Sc2Se3 (C2/m)

This crystal was derived from Al2O3 (C2/m) by replacing Al by Sc, then replacing O by Se.

How was it computed?
We optimised the atoms and lattice with plane-wave HSE06 in our DFT code, keeping the symmetry. For comparison we relaxed it with r2SCAN (our DFT code) and the machine-learned potential MACE-MPA-0+D3(BJ).

Computing times, on virtual CPUs of a shared AMD EPYC server
Method | k-points | One run
HSE06 (our DFT code) | 6×3×6 | 83 s on 4 CPUs
r2SCAN (our DFT code) | 7×3×7 | 80 s on 1 CPU
r2SCAN+D3(BJ) (our DFT code) | 7×3×7 | 40 s on 1 CPU
r2SCANh (our DFT code) | 4×2×4 | 83 s on 2 CPUs
MACE-MPA-0+D3(BJ) | n/a | under 1 s on 1 CPU
One run is the wall time to compute the 10-atom cell from scratch, at fixed geometry with those k-points, plus any analysis of its bands, orbitals and charges, which differs between methods. Semilocal runs correct the energies, forces and stresses of HSE06 (our DFT code) and r2SCANh (our DFT code) for a coarse k-mesh, and a single run's time leaves them out.

Where are the atoms?
The crystal is monoclinic, C2/m (No. 12), with a = 14.351 Å, b = 3.868 Å, c = 9.070 Å, β = 105.1°. Its sites are Se 4i (0.2083, 0, 0.645), 4i (0.1439, 0, 0.030), 4i (0.5218, 0, 0.310); Sc 4i (0.1431, 0, 0.330), 4i (0.3381, 0, 0.159). Sc has 6 Se at 2.58 to 2.84 Å.

What does the calculation predict?
Band gap (eV): HSE06 gives 1.57, r2SCAN gives 1.09
Formation energy (eV/atom): HSE06 gives −1.902, r2SCAN gives −1.925, MACE-MPA-0+D3(BJ) gives −1.714
Volume per atom (Å³): HSE06 gives 24.30, r2SCAN gives 24.34, MACE-MPA-0+D3(BJ) gives 23.36
Bulk modulus (GPa): MACE-MPA-0+D3(BJ) gives 54
Harmonic-mean hole mass (m_e): r2SCAN gives 0.71
Shear modulus (GPa): MACE-MPA-0+D3(BJ) gives 29

In HSE06 the gap is indirect. Local-orbital LDA in the program CP2K disagrees on the band gap, giving 0.53 eV. LDA in the program VASP disagrees on the band gap, giving 0.54 eV.

What is known of its stability?
At 0 K, HSE06 finds no imaginary vibration at the zone centre.